Computed properties of HfW3C2 (P63/mmc)

The starting structure is that of Ti3C2Si (P6_3/mmc), with Ti replaced by W and Si replaced by Hf.

Method
We optimised the atoms and lattice with plane-wave PBEsol in VASP, keeping the symmetry. We then ran LAK (VASP) on the result. For comparison we relaxed it with the machine-learned potential PET-OMAD-S.

Computing times, on virtual CPUs of a shared server
Method | k-points | One run
PBEsol (VASP) | 12×12×2 | 3.9 min on 2 CPUs
LAK (VASP) | 12×12×2 | 17 min on 2 CPUs
PET-OMAD-S | n/a | under 1 s on 1 CPU
One run is the wall time to compute the 12-atom cell from scratch, at fixed geometry with those k-points, plus any analysis of its bands, orbitals and charges, which differs between methods.

The density of states is a broadened average over interpolated bands, and can be 20% or more from the value at the Fermi level itself. PBEsol: This metal's shear constants change too much with the k-mesh or smearing to give. The formation energy's elemental references include diamond-cubic C.

Structure
The crystal is hexagonal (P63/mmc). Its primitive cell in POSCAR format:
HfW3C2
1.0
-1.5191 -2.6312 0
3.0382 0 0
0 0 19.7739
C Hf W
4 2 6
Direct
0.3333 0.6667 0.4343
0.6667 0.3333 0.9343
0.3333 0.6667 0.0657
0.6667 0.3333 0.5657
0 0 0.75
0 0 0.25
0.6667 0.3333 0.3754
0.3333 0.6667 0.8754
0.3333 0.6667 0.6246
0.6667 0.3333 0.1246
0 0 0.5
0 0 0

Properties
Property | Method and value
Formation energy (eV/atom) | PBEsol gives 0.102, PET-OMAD-S gives 0.066
Volume per atom (Å³) | PBEsol gives 13.17, PET-OMAD-S gives 13.18
Density of states within 0.4 eV of E_F (states/eV per atom) | PBEsol gives 0.72, LAK gives 0.66
Highest phonon at Γ (cm⁻¹) | PBEsol gives 704, PET-OMAD-S gives 674

It has no band gap in PBEsol, and the states at the Fermi level are mainly W d and Hf d.

Stability
At 0 K, PBEsol finds it unstable against strain. In PBEsol it is unstable against its elements.